Relaxed structures: Si3N4

In Si3N4, every N atom was replaced by P, As or Sb. Each began in the structure of Si3N4, and the atoms and the lattice relaxed within its symmetry.

Si3As4 (P31c), relaxed in PBEsol:
{"group": "P31c", "cell": {"a": 10.047, "c": 7.263}, "sites": [["As", "2a", 0, 0, 0.3678], ["As", "2b", "1/3", "2/3", 0.9096], ["As", "6c", 0.0021, 0.335, 0.5379], ["As", "6c", 0.0761, 0.6932, 0.1959], ["Si", "6c", 0.0723, 0.8181, 0.4744], ["Si", "6c", 0.0826, 0.5122, 0.7827]]}
